Relaxed structures: BaPd2As2

In BaPd2As2, every Ba atom was replaced by K, Sr, La or Eu. Each began in the structure of BaPd2As2, and the atoms and the lattice relaxed within its symmetry.

BaPd2As2 (P4/mmm), relaxed in PBE (our DFT code):
{"group": "P4/mmm", "cell": {"a": 4.412, "c": 5.778}, "sites": [["As", "2h", 0.5, 0.5, 0.2681], ["Ba", "1a", 0, 0, 0], ["Pd", "2e", 0, 0.5, 0.5]]}

BaPd2As2 (P4/mmm), relaxed in PBE+U (VASP):
{"group": "P4/mmm", "cell": {"a": 4.416, "c": 5.767}, "sites": [["As", "2h", 0.5, 0.5, 0.2677], ["Ba", "1a", 0, 0, 0], ["Pd", "2e", 0, 0.5, 0.5]]}

BaPd2As2 (P4/mmm), relaxed in PW91 (SIESTA):
{"group": "P4/mmm", "cell": {"a": 4.436, "c": 5.743}, "sites": [["As", "2h", 0.5, 0.5, 0.2613], ["Ba", "1a", 0, 0, 0], ["Pd", "2e", 0, 0.5, 0.5]]}

KPd2As2 (P4/mmm), relaxed in PBE+U (VASP):
{"group": "P4/mmm", "cell": {"a": 4.365, "c": 5.53}, "sites": [["As", "2h", 0.5, 0.5, 0.2509], ["K", "1a", 0, 0, 0], ["Pd", "2e", 0, 0.5, 0.5]]}

SrPd2As2 (P4/mmm), relaxed in PBE (our DFT code):
{"group": "P4/mmm", "cell": {"a": 4.326, "c": 5.532}, "sites": [["As", "2h", 0.5, 0.5, 0.2445], ["Pd", "2e", 0, 0.5, 0.5], ["Sr", "1a", 0, 0, 0]]}

SrPd2As2 (P4/mmm), relaxed in PBE+U (VASP):
{"group": "P4/mmm", "cell": {"a": 4.329, "c": 5.531}, "sites": [["As", "2h", 0.5, 0.5, 0.2445], ["Pd", "2e", 0, 0.5, 0.5], ["Sr", "1a", 0, 0, 0]]}

LaPd2As2 (P4/mmm), relaxed in PBE+U (VASP):
{"group": "P4/mmm", "cell": {"a": 4.235, "c": 5.626}, "sites": [["As", "2h", 0.5, 0.5, 0.2365], ["La", "1a", 0, 0, 0], ["Pd", "2e", 0, 0.5, 0.5]]}

LaPd2As2 (P4/mmm), relaxed in r2SCAN (our DFT code):
{"group": "P4/mmm", "cell": {"a": 4.208, "c": 5.624}, "sites": [["As", "2h", 0.5, 0.5, 0.2384], ["La", "1a", 0, 0, 0], ["Pd", "2e", 0, 0.5, 0.5]]}

LaPd2As2 (P4/mmm), relaxed in PW91 (SIESTA):
{"group": "P4/mmm", "cell": {"a": 4.249, "c": 5.661}, "sites": [["As", "2h", 0.5, 0.5, 0.235], ["La", "1a", 0, 0, 0], ["Pd", "2e", 0, 0.5, 0.5]]}

EuPd2As2 (P4/mmm), spin-polarized, relaxed in PBE (our DFT code):
{"group": "P4/mmm", "cell": {"a": 4.247, "c": 5.517}, "sites": [["As", "2h", 0.5, 0.5, 0.2347], ["Eu", "1a", 0, 0, 0], ["Pd", "2e", 0, 0.5, 0.5]]}

EuPd2As2 (P4/mmm), spin-polarized, relaxed in PBE+U (VASP):
{"group": "P4/mmm", "cell": {"a": 4.299, "c": 5.507}, "sites": [["As", "2h", 0.5, 0.5, 0.2398], ["Eu", "1a", 0, 0, 0], ["Pd", "2e", 0, 0.5, 0.5]]}
